Relaxed structures: Nb4CN3

In Nb4CN3, every N atom was replaced by P, S or As. Each began in the structure of Nb4CN3, and the atoms and the lattice relaxed within its symmetry.

Nb4CN3 (P3m1), unstable to distortion according to a learned potential, relaxed in r2SCAN (our DFT code):
{"group": "P3m1", "cell": {"a": 3.117, "c": 21.04}, "sites": [["C", "1a", 0, 0, 0.0028], ["C", "1b", "1/3", "2/3", 0.8739], ["N", "1a", 0, 0, 0.4993], ["N", "1b", "1/3", "2/3", 0.1276], ["N", "1b", "1/3", "2/3", 0.3756], ["N", "1b", "1/3", "2/3", 0.623], ["N", "1c", "2/3", "1/3", 0.2526], ["N", "1c", "2/3", "1/3", 0.745], ["Nb", "1a", 0, 0, 0.1849], ["Nb", "1a", 0, 0, 0.317], ["Nb", "1a", 0, 0, 0.6819], ["Nb", "1a", 0, 0, 0.8166], ["Nb", "1c", "2/3", "1/3", 0.0678], ["Nb", "1c", "2/3", "1/3", 0.4338], ["Nb", "1c", "2/3", "1/3", 0.5653], ["Nb", "1c", "2/3", "1/3", 0.9328]]}

Nb4CN3 (P3m1), unstable to distortion according to a learned potential, relaxed in LDA (Quantum ESPRESSO):
{"group": "P3m1", "cell": {"a": 3.066, "c": 20.932}, "sites": [["C", "1a", 0, 0, 0.0025], ["C", "1b", "1/3", "2/3", 0.8742], ["N", "1a", 0, 0, 0.4993], ["N", "1b", "1/3", "2/3", 0.1272], ["N", "1b", "1/3", "2/3", 0.3754], ["N", "1b", "1/3", "2/3", 0.6233], ["N", "1c", "2/3", "1/3", 0.2521], ["N", "1c", "2/3", "1/3", 0.746], ["Nb", "1a", 0, 0, 0.1845], ["Nb", "1a", 0, 0, 0.3167], ["Nb", "1a", 0, 0, 0.6823], ["Nb", "1a", 0, 0, 0.8165], ["Nb", "1c", "2/3", "1/3", 0.0679], ["Nb", "1c", "2/3", "1/3", 0.4336], ["Nb", "1c", "2/3", "1/3", 0.5653], ["Nb", "1c", "2/3", "1/3", 0.933]]}

Nb4CP3 (P3m1), relaxed in LDA (Quantum ESPRESSO):
{"group": "P3m1", "cell": {"a": 3.252, "c": 24.945}, "sites": [["C", "1a", 0, 0, 0.9889], ["C", "1b", "1/3", "2/3", 0.8843], ["Nb", "1a", 0, 0, 0.1738], ["Nb", "1a", 0, 0, 0.306], ["Nb", "1a", 0, 0, 0.7027], ["Nb", "1a", 0, 0, 0.8367], ["Nb", "1c", "2/3", "1/3", 0.0404], ["Nb", "1c", "2/3", "1/3", 0.4382], ["Nb", "1c", "2/3", "1/3", 0.5701], ["Nb", "1c", "2/3", "1/3", 0.9303], ["P", "1a", 0, 0, 0.5041], ["P", "1b", "1/3", "2/3", 0.1085], ["P", "1b", "1/3", "2/3", 0.3722], ["P", "1b", "1/3", "2/3", 0.6362], ["P", "1c", "2/3", "1/3", 0.2402], ["P", "1c", "2/3", "1/3", 0.7677]]}

Nb4CS3 (P3m1), relaxed in LDA (Quantum ESPRESSO):
{"group": "P3m1", "cell": {"a": 3.162, "c": 25.959}, "sites": [["C", "1a", 0, 0, 0.9863], ["C", "1b", "1/3", "2/3", 0.884], ["Nb", "1a", 0, 0, 0.1752], ["Nb", "1a", 0, 0, 0.3022], ["Nb", "1a", 0, 0, 0.708], ["Nb", "1a", 0, 0, 0.8386], ["Nb", "1c", "2/3", "1/3", 0.0359], ["Nb", "1c", "2/3", "1/3", 0.4419], ["Nb", "1c", "2/3", "1/3", 0.5679], ["Nb", "1c", "2/3", "1/3", 0.9297], ["S", "1a", 0, 0, 0.5047], ["S", "1b", "1/3", "2/3", 0.1079], ["S", "1b", "1/3", "2/3", 0.3722], ["S", "1b", "1/3", "2/3", 0.6366], ["S", "1c", "2/3", "1/3", 0.2395], ["S", "1c", "2/3", "1/3", 0.7695]]}

Nb4CAs3 (P3m1), relaxed in LDA (Quantum ESPRESSO):
{"group": "P3m1", "cell": {"a": 3.268, "c": 26.607}, "sites": [["As", "1a", 0, 0, 0.5052], ["As", "1b", "1/3", "2/3", 0.1035], ["As", "1b", "1/3", "2/3", 0.3711], ["As", "1b", "1/3", "2/3", 0.6394], ["As", "1c", "2/3", "1/3", 0.2371], ["As", "1c", "2/3", "1/3", 0.7735], ["C", "1a", 0, 0, 0.9857], ["C", "1b", "1/3", "2/3", 0.8869], ["Nb", "1a", 0, 0, 0.1707], ["Nb", "1a", 0, 0, 0.3028], ["Nb", "1a", 0, 0, 0.7077], ["Nb", "1a", 0, 0, 0.8433], ["Nb", "1c", "2/3", "1/3", 0.0326], ["Nb", "1c", "2/3", "1/3", 0.439], ["Nb", "1c", "2/3", "1/3", 0.5714], ["Nb", "1c", "2/3", "1/3", 0.93]]}
